Relaxed structures: C5H4F2OS2

Biaxial strain was applied to C5H4F2OS2 in the (100) plane. Positive strain is tensile. The atoms and the rest of the lattice relaxed, so that the only stress is the imposed one.

C5H4F2OS2 (C2/c), relaxed in HSE06+D3 (VASP):
{"group": "C2/c", "cell": {"a": 13.929, "b": 7.795, "c": 7.317, "beta": 111.85}, "sites": [["C", "4e", 0, 0.1463, 0.25], ["C", "8f", 0.0492, 0.1758, 0.8156], ["C", "8f", 0.1122, 0.3314, 0.8999], ["F", "8f", 0.1812, 0.3612, 0.8031], ["H", "8f", 0.0646, 0.4454, 0.8805], ["H", "8f", 0.1588, 0.3146, 0.0558], ["O", "4e", 0, 0.3023, 0.25], ["S", "8f", 0.1064, 0.0219, 0.3896]]}

C5H4F2OS2 (C2/c), relaxed in r2SCAN+D3(BJ) (our DFT code):
{"group": "C2/c", "cell": {"a": 13.553, "b": 7.83, "c": 7.201, "beta": 110.86}, "sites": [["C", "4e", 0, 0.1484, 0.75], ["C", "8f", 0.0498, 0.1746, 0.3178], ["C", "8f", 0.113, 0.3302, 0.4027], ["F", "8f", 0.183, 0.3626, 0.3009], ["H", "8f", 0.0635, 0.4425, 0.3854], ["H", "8f", 0.1612, 0.3129, 0.5589], ["O", "4e", 0, 0.3032, 0.75], ["S", "8f", 0.1084, 0.0226, 0.8943]]}

C5H4F2OS2 (C2/c), relaxed in r2SCAN+rVV10 (our DFT code):
{"group": "C2/c", "cell": {"a": 13.447, "b": 7.81, "c": 7.123, "beta": 111.12}, "sites": [["C", "4e", 0, 0.1508, 0.75], ["C", "8f", 0.0502, 0.173, 0.3193], ["C", "8f", 0.1135, 0.3295, 0.4054], ["F", "8f", 0.1816, 0.3657, 0.2985], ["H", "8f", 0.0629, 0.441, 0.3912], ["H", "8f", 0.1641, 0.3114, 0.5627], ["O", "4e", 0, 0.306, 0.75], ["S", "8f", 0.1094, 0.0247, 0.8973]]}

C5H4F2OS2 (C2/c), +0.5% biaxial strain in the (100) plane, relaxed in HSE06+D3 (VASP):
{"group": "C2/c", "cell": {"a": 13.918, "b": 7.836, "c": 7.357, "beta": 111.76}, "sites": [["C", "4e", 0, 0.1442, 0.25], ["C", "8f", 0.0492, 0.1765, 0.8153], ["C", "8f", 0.1122, 0.3313, 0.8992], ["F", "8f", 0.1821, 0.3597, 0.8046], ["H", "8f", 0.0645, 0.445, 0.8783], ["H", "8f", 0.1579, 0.3152, 0.0546], ["O", "4e", 0, 0.2994, 0.25], ["S", "8f", 0.1063, 0.0203, 0.3891]]}

C5H4F2OS2 (C2/c), +0.5% biaxial strain in the (100) plane, relaxed in rVV10 (our DFT code):
{"group": "C2/c", "cell": {"a": 13.45, "b": 7.855, "c": 7.201, "beta": 111.05}, "sites": [["C", "4e", 0, 0.1489, 0.75], ["C", "8f", 0.0506, 0.1759, 0.3184], ["C", "8f", 0.1143, 0.3319, 0.4034], ["F", "8f", 0.185, 0.366, 0.2967], ["H", "8f", 0.0647, 0.4452, 0.3866], ["H", "8f", 0.1651, 0.3152, 0.5599], ["O", "4e", 0, 0.3046, 0.75], ["S", "8f", 0.1107, 0.0224, 0.8965]]}

C5H4F2OS2 (C2/c), +0.5% biaxial strain in the (100) plane, relaxed in r2SCAN+D3(BJ) (our DFT code):
{"group": "C2/c", "cell": {"a": 13.519, "b": 7.869, "c": 7.236, "beta": 110.67}, "sites": [["C", "4e", 0, 0.1473, 0.75], ["C", "8f", 0.0497, 0.1743, 0.3177], ["C", "8f", 0.1127, 0.3292, 0.4026], ["F", "8f", 0.1837, 0.3614, 0.303], ["H", "8f", 0.063, 0.441, 0.3844], ["H", "8f", 0.16, 0.3123, 0.5583], ["O", "4e", 0, 0.3013, 0.75], ["S", "8f", 0.1082, 0.022, 0.8941]]}

C5H4F2OS2 (C2/c), +0.5% biaxial strain in the (100) plane, relaxed in r2SCAN+rVV10 (our DFT code):
{"group": "C2/c", "cell": {"a": 13.359, "b": 7.852, "c": 7.155, "beta": 110.27}, "sites": [["C", "4e", 0, 0.1479, 0.75], ["C", "8f", 0.0501, 0.1743, 0.3181], ["C", "8f", 0.1133, 0.3299, 0.4031], ["F", "8f", 0.1838, 0.364, 0.2993], ["H", "8f", 0.0627, 0.4414, 0.3871], ["H", "8f", 0.162, 0.3125, 0.5596], ["O", "4e", 0, 0.3024, 0.75], ["S", "8f", 0.1091, 0.0225, 0.8947]]}

C5H4F2OS2 (C2/c), +1% biaxial strain in the (100) plane, relaxed in HSE06+D3 (VASP):
{"group": "C2/c", "cell": {"a": 13.833, "b": 7.875, "c": 7.393, "beta": 111.25}, "sites": [["C", "4e", 0, 0.1427, 0.25], ["C", "8f", 0.0492, 0.1765, 0.8146], ["C", "8f", 0.112, 0.3307, 0.8976], ["F", "8f", 0.1831, 0.3588, 0.8041], ["H", "8f", 0.0642, 0.4438, 0.8764], ["H", "8f", 0.1571, 0.3149, 0.0518], ["O", "4e", 0, 0.2972, 0.25], ["S", "8f", 0.1064, 0.0193, 0.3875]]}

C5H4F2OS2 (C2/c), +1% biaxial strain in the (100) plane, relaxed in rVV10 (our DFT code):
{"group": "C2/c", "cell": {"a": 13.409, "b": 7.894, "c": 7.237, "beta": 110.72}, "sites": [["C", "4e", 0, 0.1469, 0.75], ["C", "8f", 0.0505, 0.1765, 0.318], ["C", "8f", 0.1141, 0.3318, 0.4025], ["F", "8f", 0.1862, 0.3648, 0.2983], ["H", "8f", 0.0643, 0.4447, 0.3844], ["H", "8f", 0.1637, 0.3156, 0.5584], ["O", "4e", 0, 0.3019, 0.75], ["S", "8f", 0.1104, 0.021, 0.8956]]}

C5H4F2OS2 (C2/c), +1% biaxial strain in the (100) plane, relaxed in r2SCAN+D3(BJ) (our DFT code):
{"group": "C2/c", "cell": {"a": 13.484, "b": 7.908, "c": 7.272, "beta": 110.32}, "sites": [["C", "4e", 0, 0.1454, 0.75], ["C", "8f", 0.0496, 0.1748, 0.3172], ["C", "8f", 0.1125, 0.3289, 0.4017], ["F", "8f", 0.1852, 0.3596, 0.3049], ["H", "8f", 0.0628, 0.4405, 0.3817], ["H", "8f", 0.1585, 0.3126, 0.5567], ["O", "4e", 0, 0.2987, 0.75], ["S", "8f", 0.108, 0.0206, 0.893]]}

C5H4F2OS2 (C2/c), +1% biaxial strain in the (100) plane, relaxed in r2SCAN+rVV10 (our DFT code):
{"group": "C2/c", "cell": {"a": 13.325, "b": 7.891, "c": 7.192, "beta": 110.0}, "sites": [["C", "4e", 0, 0.1462, 0.75], ["C", "8f", 0.05, 0.1745, 0.3178], ["C", "8f", 0.1131, 0.3294, 0.4024], ["F", "8f", 0.185, 0.3623, 0.3011], ["H", "8f", 0.0624, 0.4406, 0.3849], ["H", "8f", 0.1607, 0.3126, 0.5583], ["O", "4e", 0, 0.2999, 0.75], ["S", "8f", 0.109, 0.0213, 0.894]]}

C5H4F2OS2 (C2/c), +1.5% biaxial strain in the (100) plane, relaxed in HSE06+D3 (VASP):
{"group": "C2/c", "cell": {"a": 13.783, "b": 7.914, "c": 7.43, "beta": 110.97}, "sites": [["C", "4e", 0, 0.1414, 0.25], ["C", "8f", 0.0491, 0.1764, 0.8143], ["C", "8f", 0.1119, 0.33, 0.8968], ["F", "8f", 0.1837, 0.3579, 0.8047], ["H", "8f", 0.0638, 0.4425, 0.8754], ["H", "8f", 0.1564, 0.3145, 0.0502], ["O", "4e", 0, 0.2951, 0.25], ["S", "8f", 0.1063, 0.0185, 0.3869]]}

C5H4F2OS2 (C2/c), +1.5% biaxial strain in the (100) plane, relaxed in rVV10 (our DFT code):
{"group": "C2/c", "cell": {"a": 13.361, "b": 7.933, "c": 7.274, "beta": 110.45}, "sites": [["C", "4e", 0, 0.1454, 0.75], ["C", "8f", 0.0505, 0.1765, 0.3177], ["C", "8f", 0.1139, 0.3312, 0.4018], ["F", "8f", 0.187, 0.3639, 0.2994], ["H", "8f", 0.0639, 0.4435, 0.383], ["H", "8f", 0.1628, 0.3154, 0.557], ["O", "4e", 0, 0.2997, 0.75], ["S", "8f", 0.1104, 0.02, 0.895]]}

C5H4F2OS2 (C2/c), +1.5% biaxial strain in the (100) plane, relaxed in r2SCAN+D3(BJ) (our DFT code):
{"group": "C2/c", "cell": {"a": 13.447, "b": 7.947, "c": 7.309, "beta": 110.08}, "sites": [["C", "4e", 0, 0.144, 0.75], ["C", "8f", 0.0495, 0.1748, 0.3169], ["C", "8f", 0.1123, 0.3282, 0.401], ["F", "8f", 0.1859, 0.3584, 0.306], ["H", "8f", 0.0625, 0.4394, 0.3804], ["H", "8f", 0.1575, 0.3123, 0.5553], ["O", "4e", 0, 0.2964, 0.75], ["S", "8f", 0.1079, 0.0197, 0.8923]]}

C5H4F2OS2 (C2/c), +1.5% biaxial strain in the (100) plane, relaxed in r2SCAN+rVV10 (our DFT code):
{"group": "C2/c", "cell": {"a": 13.329, "b": 7.931, "c": 7.227, "beta": 110.32}, "sites": [["C", "4e", 0, 0.1457, 0.75], ["C", "8f", 0.05, 0.1736, 0.3182], ["C", "8f", 0.1129, 0.3281, 0.4031], ["F", "8f", 0.1844, 0.362, 0.3021], ["H", "8f", 0.0618, 0.4383, 0.386], ["H", "8f", 0.161, 0.3113, 0.5585], ["O", "4e", 0, 0.2986, 0.75], ["S", "8f", 0.1091, 0.0212, 0.8951]]}

C5H4F2OS2 (C2/c), +1.5% biaxial strain in the (100) plane, other dimensions held, relaxed in HSE06+D3 (VASP):
{"group": "C2/c", "cell": {"a": 13.951, "b": 7.914, "c": 7.43, "beta": 112.08}, "sites": [["C", "4e", 0, 0.1431, 0.25], ["C", "8f", 0.049, 0.1747, 0.8158], ["C", "8f", 0.1115, 0.3285, 0.9001], ["F", "8f", 0.1814, 0.3581, 0.8077], ["H", "8f", 0.0634, 0.4405, 0.8791], ["H", "8f", 0.1571, 0.3124, 0.0545], ["O", "4e", 0, 0.2967, 0.25], ["S", "8f", 0.106, 0.0201, 0.3902]]}

C5H4F2OS2 (C2/c), +1.5% biaxial strain in the (100) plane, other dimensions held, relaxed in rVV10 (our DFT code):
{"group": "C2/c", "cell": {"a": 13.537, "b": 7.933, "c": 7.273, "beta": 111.53}, "sites": [["C", "4e", 0, 0.1462, 0.75], ["C", "8f", 0.0504, 0.1759, 0.3189], ["C", "8f", 0.1137, 0.3306, 0.4043], ["F", "8f", 0.1851, 0.3636, 0.3017], ["H", "8f", 0.0641, 0.4429, 0.3853], ["H", "8f", 0.1636, 0.3146, 0.5606], ["O", "4e", 0, 0.3004, 0.75], ["S", "8f", 0.1101, 0.0206, 0.8979]]}

C5H4F2OS2 (C2/c), +1.5% biaxial strain in the (100) plane, other dimensions held, relaxed in r2SCAN+D3(BJ) (our DFT code):
{"group": "C2/c", "cell": {"a": 13.625, "b": 7.947, "c": 7.307, "beta": 111.4}, "sites": [["C", "4e", 0, 0.1454, 0.75], ["C", "8f", 0.0495, 0.1734, 0.3186], ["C", "8f", 0.1121, 0.3269, 0.4045], ["F", "8f", 0.184, 0.3577, 0.3099], ["H", "8f", 0.0625, 0.4378, 0.3832], ["H", "8f", 0.1583, 0.3109, 0.5604], ["O", "4e", 0, 0.2979, 0.75], ["S", "8f", 0.1078, 0.0211, 0.8961]]}

C5H4F2OS2 (C2/c), +1.5% biaxial strain in the (100) plane, other dimensions held, relaxed in r2SCAN+rVV10 (our DFT code):
{"group": "C2/c", "cell": {"a": 13.492, "b": 7.931, "c": 7.226, "beta": 111.19}, "sites": [["C", "4e", 0, 0.1466, 0.75], ["C", "8f", 0.0498, 0.1728, 0.3194], ["C", "8f", 0.1124, 0.3272, 0.406], ["F", "8f", 0.1836, 0.3605, 0.3073], ["H", "8f", 0.0618, 0.4375, 0.3869], ["H", "8f", 0.1602, 0.3105, 0.5628], ["O", "4e", 0, 0.2995, 0.75], ["S", "8f", 0.1086, 0.022, 0.8976]]}
